Computed properties of Cd2Zn2STe3 (R3m)

Cd2Zn2STe3 was modelled from Hg2Zn2STe3 (R3m; itself made from ZnTe by substitution) by replacing Hg by Cd.

How was it computed?
Our DFT code relaxed the cell in r2SCAN, with our DFT code's soft PAW datasets, plane waves to 500 eV, Gaussian smearing of 0.02 eV. That geometry also served for the hybrid HSE06 (VASP). A copy was also relaxed with PBEsol (our DFT code).

Computing times, on virtual CPUs of a shared Intel Xeon server
Method | k-points | One run
r2SCAN (our DFT code) | 7×7×7 | 3.4 min on 1 CPU
r2SCAN (VASP) | 7×7×7 | not given
PBEsol (our DFT code) | 7×7×7 | 1.8 min on 1 CPU
HLE17 (VASP) | 7×7×7 | not given
B1WC (VASP) | 4×4×4 | not given
HSE06 (VASP) | 4×4×4 | not given
One run is the wall time to compute the 8-atom cell from scratch, at fixed geometry with those k-points, plus any analysis of its bands, orbitals and charges, which differs between methods. Semilocal runs correct the energies, forces and stresses of HSE06 (VASP) for a coarse k-mesh, and a single run's time leaves them out.

A machine-learned potential finds that this structure, once disturbed, distorts and gains at least 16 meV per atom. Spin-orbit coupling is left out of the properties listed below, though the crystal holds Te. The formation energy's elemental references include the S8 molecule. The HSE06 k-mesh is coarse, which can put its gap about 0.1 eV off.

Where are the atoms?
{"space_group": "R3m (No. 160, hexagonal axes)", "abc_angstrom": [4.347, 4.347, 43.175], "angles": [90, 90, 120], "sites": [["S", "3a", 0, 0, 0.19], ["Zn", "3a", 0, 0, 0.8699], ["Zn", "3a", 0, 0, 0.3765], ["Te", "3a", 0, 0, 0.9307], ["Te", "3a", 0, 0, 0.4374], ["Te", "3a", 0, 0, 0.6896], ["Cd", "3a", 0, 0, 0.6246], ["Cd", "3a", 0, 0, 0.1314]]}

What does the calculation predict?
Property | Method and value
Band gap (eV) | r2SCAN gives 0.50, HSE06 gives 0.94, PBEsol gives 0.07
Formation energy (eV/atom) | r2SCAN gives −0.551, PBEsol gives −0.385
Volume per atom (Å³) | r2SCAN gives 29.44, PBEsol gives 28.66
Harmonic-mean electron mass (m_e) | r2SCAN gives 0.122

In r2SCAN the gap is direct; the valence edge is mainly Te p.

What is known of its stability?
At 0 K, the machine-learned potential PET-OMAD-S finds no imaginary vibration in a supercell of 32 atoms.